Computed properties of Co2Ag2CuRu (C2/m)

Co2Ag2CuRu was modelled from CoAgCu (P2/m; itself made from Cu by substitution) by replacing 50% of the Cu by Ru in an ordered pattern.

How was it computed?
r2SCAN: meta-GGA DFT (our DFT code), gave the structure
HSE06: hybrid DFT (our DFT code), at the r2SCAN geometry

Computing times, on virtual CPUs of a shared AMD EPYC server
Method | k-points | One run
r2SCAN (our DFT code) | 8×8×8 | 2.1 min on 8 CPUs
r2SCAN (VASP) | 8×8×8 | not given
r2SCAN+rVV10 (our DFT code) | 8×8×8 | 1.9 min on 4 CPUs
HSE06 (our DFT code) | 8×8×8 | 7.9 min on 16 CPUs
PBEsol+DMFT (w2dynamics) | 8×8×8 | not given
One run is the wall time to compute the 12-atom cell from scratch, at fixed geometry with those k-points, plus any analysis of its bands, orbitals and charges, which differs between methods. DMFT's k-points and times are for primitive cells, which can have fewer atoms, and one run covers its bands and all the iterations of its loop.

r2SCAN tends to overstate a metal's moments. HSE06 tends to make a metal's bands too wide and its moments too large, so a GGA is often nearer to measurement. The density of states is a broadened average over interpolated bands, and can be 20% or more from the value at the Fermi level itself. Bulk Co2Ag2CuRu was computed with parallel spins. At its relaxed geometry under PBEsol, the lower of two antiparallel starts ends within 15 meV per magnetic atom, so the true order is left open.

Where are the atoms?
The crystal is monoclinic (C2/m). Its primitive cell in POSCAR format:
Co2Ag2CuRu
1.0
-4.7563 2.6855 -0.0439
4.7563 2.6855 0.0439
-0.0768 2.6855 -6.5719
Co Cu Ru Ag
4 2 2 4
Direct
0.9808 0.9808 0
0.5192 0.5192 0
0.9844 0.5234 0.9922
0.5156 0.9766 0.0078
0.5028 0.6763 0.3209
0.9972 0.8237 0.6791
0.023 0.2098 0.2672
0.477 0.2902 0.7328
0.016 0.3259 0.6577
0.5164 0.8263 0.6577
0.9836 0.6737 0.3423
0.484 0.1741 0.3423

What does the calculation predict?
Method | Formation energy (eV/atom) | Spin moment per atom (μB) | Volume per atom (Å³) | Density of states within 0.4 eV of E_F (states/eV per atom)
r2SCAN | 0.375 | 0.91 | 13.99 | 0.60
HSE06 | n/a | 0.99 | n/a | 0.34

It has no band gap in r2SCAN, and the states at the Fermi level are mainly Co d and Ru d. It has none in HSE06 either. SOGGA11 in the program VASP disagrees on the density of states within 0.4 eV of E_F, giving 1.04 states/eV per atom. PBEsol in our DFT code disagrees on the density of states within 0.4 eV of E_F, giving 0.95 states/eV per atom. Dynamical mean-field theory (PBEsol+DMFT in w2dynamics; U = 7.3 eV and J = 0.88 eV on Co d; U = 4.7 eV and J = 0.62 eV on Ru d) describes the paramagnet at 600 K. Such results depend on U and J. The paramagnet is a metal whose quasiparticles are damped, so its mass enhancement is rough. It has a mass enhancement of 2.8 and unscreened d moments of up to 1.4 μB.

What is known of its stability?
At 0 K, the machine-learned potential MACE-MPA-0 finds it unstable, with imaginary vibration at the zone centre (down to 50i cm⁻¹). In r2SCAN it is unstable against its elements.